Relaxed structures: In3GaSbAs3

Biaxial strain was applied to In3GaSbAs3 in the (001) plane. Positive strain is tensile. Indices refer to the conventional cell of the ordered crystal (Pmm2). On the tetragonal axes of the simpler crystal in which Sb and As aren't told apart, (001) is of the type {001}. The atoms and the rest of the lattice relaxed, so that the only stress is the imposed one.

In3GaSbAs3 (Pmm2), relaxed in TPSS (VASP):
{"group": "Pmm2", "cell": {"a": 4.346, "b": 4.372, "c": 12.351}, "sites": [["As", "1a", 0, 0, 0.0038], ["As", "1d", 0.5, 0.5, 0.2543], ["As", "1d", 0.5, 0.5, 0.754], ["Ga", "1b", 0, 0.5, 0.3629], ["In", "1b", 0, 0.5, 0.8798], ["In", "1c", 0.5, 0, 0.1292], ["In", "1c", 0.5, 0, 0.63], ["Sb", "1a", 0, 0, 0.4859]]}

In3GaSbAs3 (Pmm2), relaxed in LDA (SIESTA):
{"group": "Pmm2", "cell": {"a": 4.281, "b": 4.304, "c": 12.146}, "sites": [["As", "1a", 0, 0, 0.0037], ["As", "1d", 0.5, 0.5, 0.2539], ["As", "1d", 0.5, 0.5, 0.7541], ["Ga", "1b", 0, 0.5, 0.3629], ["In", "1b", 0, 0.5, 0.8797], ["In", "1c", 0.5, 0, 0.1288], ["In", "1c", 0.5, 0, 0.6302], ["Sb", "1a", 0, 0, 0.4866]]}

In3GaSbAs3 (Pmm2), -1% biaxial strain in the (001) plane, relaxed in r2SCAN (VASP):
{"group": "Pmm2", "cell": {"a": 4.267, "b": 4.292, "c": 12.383}, "sites": [["As", "1a", 0, 0, 0.0038], ["As", "1d", 0.5, 0.5, 0.254], ["As", "1d", 0.5, 0.5, 0.7543], ["Ga", "1b", 0, 0.5, 0.3625], ["In", "1b", 0, 0.5, 0.8799], ["In", "1c", 0.5, 0, 0.129], ["In", "1c", 0.5, 0, 0.6304], ["Sb", "1a", 0, 0, 0.4861]]}

In3GaSbAs3 (Pmm2), -1% biaxial strain in the (001) plane, relaxed in PBEsol (VASP):
{"group": "Pmm2", "cell": {"a": 4.254, "b": 4.28, "c": 12.332}, "sites": [["As", "1a", 0, 0, 0.0037], ["As", "1d", 0.5, 0.5, 0.2541], ["As", "1d", 0.5, 0.5, 0.7542], ["Ga", "1b", 0, 0.5, 0.3626], ["In", "1b", 0, 0.5, 0.8798], ["In", "1c", 0.5, 0, 0.129], ["In", "1c", 0.5, 0, 0.6304], ["Sb", "1a", 0, 0, 0.4862]]}

In3GaSbAs3 (Pmm2), -1% biaxial strain in the (001) plane, relaxed in LDA (SIESTA):
{"group": "Pmm2", "cell": {"a": 4.239, "b": 4.261, "c": 12.274}, "sites": [["As", "1a", 0, 0, 0.0037], ["As", "1d", 0.5, 0.5, 0.2541], ["As", "1d", 0.5, 0.5, 0.754], ["Ga", "1b", 0, 0.5, 0.363], ["In", "1b", 0, 0.5, 0.8796], ["In", "1c", 0.5, 0, 0.1289], ["In", "1c", 0.5, 0, 0.6301], ["Sb", "1a", 0, 0, 0.4867]]}

In3GaSbAs3 (Pmm2), +1% biaxial strain in the (001) plane, relaxed in r2SCAN (VASP):
{"group": "Pmm2", "cell": {"a": 4.353, "b": 4.379, "c": 12.134}, "sites": [["As", "1a", 0, 0, 0.0037], ["As", "1d", 0.5, 0.5, 0.2536], ["As", "1d", 0.5, 0.5, 0.7546], ["Ga", "1b", 0, 0.5, 0.3624], ["In", "1b", 0, 0.5, 0.8801], ["In", "1c", 0.5, 0, 0.1288], ["In", "1c", 0.5, 0, 0.6307], ["Sb", "1a", 0, 0, 0.4861]]}

In3GaSbAs3 (Pmm2), +1% biaxial strain in the (001) plane, relaxed in PBEsol (VASP):
{"group": "Pmm2", "cell": {"a": 4.34, "b": 4.367, "c": 12.072}, "sites": [["As", "1a", 0, 0, 0.0037], ["As", "1d", 0.5, 0.5, 0.2537], ["As", "1d", 0.5, 0.5, 0.7544], ["Ga", "1b", 0, 0.5, 0.3624], ["In", "1b", 0, 0.5, 0.88], ["In", "1c", 0.5, 0, 0.1289], ["In", "1c", 0.5, 0, 0.6306], ["Sb", "1a", 0, 0, 0.4862]]}

In3GaSbAs3 (Pmm2), +1% biaxial strain in the (001) plane, relaxed in LDA (SIESTA):
{"group": "Pmm2", "cell": {"a": 4.324, "b": 4.347, "c": 12.014}, "sites": [["As", "1a", 0, 0, 0.0036], ["As", "1d", 0.5, 0.5, 0.2537], ["As", "1d", 0.5, 0.5, 0.7543], ["Ga", "1b", 0, 0.5, 0.3628], ["In", "1b", 0, 0.5, 0.8798], ["In", "1c", 0.5, 0, 0.1288], ["In", "1c", 0.5, 0, 0.6303], ["Sb", "1a", 0, 0, 0.4866]]}

In3GaSbAs3 (Pmm2), +2% biaxial strain in the (001) plane, relaxed in r2SCAN (VASP):
{"group": "Pmm2", "cell": {"a": 4.396, "b": 4.422, "c": 11.998}, "sites": [["As", "1a", 0, 0, 0.0037], ["As", "1d", 0.5, 0.5, 0.2534], ["As", "1d", 0.5, 0.5, 0.7548], ["Ga", "1b", 0, 0.5, 0.3623], ["In", "1b", 0, 0.5, 0.8801], ["In", "1c", 0.5, 0, 0.1287], ["In", "1c", 0.5, 0, 0.6308], ["Sb", "1a", 0, 0, 0.4862]]}

In3GaSbAs3 (Pmm2), +2% biaxial strain in the (001) plane, relaxed in PBEsol (VASP):
{"group": "Pmm2", "cell": {"a": 4.383, "b": 4.41, "c": 11.932}, "sites": [["As", "1a", 0, 0, 0.0037], ["As", "1d", 0.5, 0.5, 0.2536], ["As", "1d", 0.5, 0.5, 0.7546], ["Ga", "1b", 0, 0.5, 0.3623], ["In", "1b", 0, 0.5, 0.8801], ["In", "1c", 0.5, 0, 0.1288], ["In", "1c", 0.5, 0, 0.6307], ["Sb", "1a", 0, 0, 0.4862]]}

In3GaSbAs3 (Pmm2), +2% biaxial strain in the (001) plane, relaxed in TPSS (VASP):
{"group": "Pmm2", "cell": {"a": 4.432, "b": 4.46, "c": 12.087}, "sites": [["As", "1a", 0, 0, 0.0038], ["As", "1d", 0.5, 0.5, 0.2538], ["As", "1d", 0.5, 0.5, 0.7544], ["Ga", "1b", 0, 0.5, 0.3628], ["In", "1b", 0, 0.5, 0.88], ["In", "1c", 0.5, 0, 0.129], ["In", "1c", 0.5, 0, 0.6302], ["Sb", "1a", 0, 0, 0.486]]}

In3GaSbAs3 (Pmm2), +2% biaxial strain in the (001) plane, relaxed in LDA (SIESTA):
{"group": "Pmm2", "cell": {"a": 4.367, "b": 4.39, "c": 11.87}, "sites": [["As", "1a", 0, 0, 0.0037], ["As", "1d", 0.5, 0.5, 0.2536], ["As", "1d", 0.5, 0.5, 0.7545], ["Ga", "1b", 0, 0.5, 0.3627], ["In", "1b", 0, 0.5, 0.8798], ["In", "1c", 0.5, 0, 0.1287], ["In", "1c", 0.5, 0, 0.6303], ["Sb", "1a", 0, 0, 0.4867]]}

In3GaSbAs3 (Pmm2), +2% biaxial strain in the (001) plane, other dimensions held, relaxed in r2SCAN (VASP):
{"group": "Pmm2", "cell": {"a": 4.396, "b": 4.422, "c": 12.26}, "sites": [["As", "1a", 0, 0, 0.0037], ["As", "1d", 0.5, 0.5, 0.2533], ["As", "1d", 0.5, 0.5, 0.7547], ["Ga", "1b", 0, 0.5, 0.3625], ["In", "1b", 0, 0.5, 0.8801], ["In", "1c", 0.5, 0, 0.1286], ["In", "1c", 0.5, 0, 0.6307], ["Sb", "1a", 0, 0, 0.4864]]}

In3GaSbAs3 (Pmm2), +2% biaxial strain in the (001) plane, other dimensions held, relaxed in PBEsol (VASP):
{"group": "Pmm2", "cell": {"a": 4.383, "b": 4.41, "c": 12.203}, "sites": [["As", "1a", 0, 0, 0.0036], ["As", "1d", 0.5, 0.5, 0.2535], ["As", "1d", 0.5, 0.5, 0.7545], ["Ga", "1b", 0, 0.5, 0.3626], ["In", "1b", 0, 0.5, 0.88], ["In", "1c", 0.5, 0, 0.1287], ["In", "1c", 0.5, 0, 0.6306], ["Sb", "1a", 0, 0, 0.4865]]}

In3GaSbAs3 (Pmm2), +2% biaxial strain in the (001) plane, other dimensions held, relaxed in LDA (SIESTA):
{"group": "Pmm2", "cell": {"a": 4.367, "b": 4.39, "c": 12.144}, "sites": [["As", "1a", 0, 0, 0.0036], ["As", "1d", 0.5, 0.5, 0.2535], ["As", "1d", 0.5, 0.5, 0.7543], ["Ga", "1b", 0, 0.5, 0.363], ["In", "1b", 0, 0.5, 0.8798], ["In", "1c", 0.5, 0, 0.1286], ["In", "1c", 0.5, 0, 0.6303], ["Sb", "1a", 0, 0, 0.4869]]}
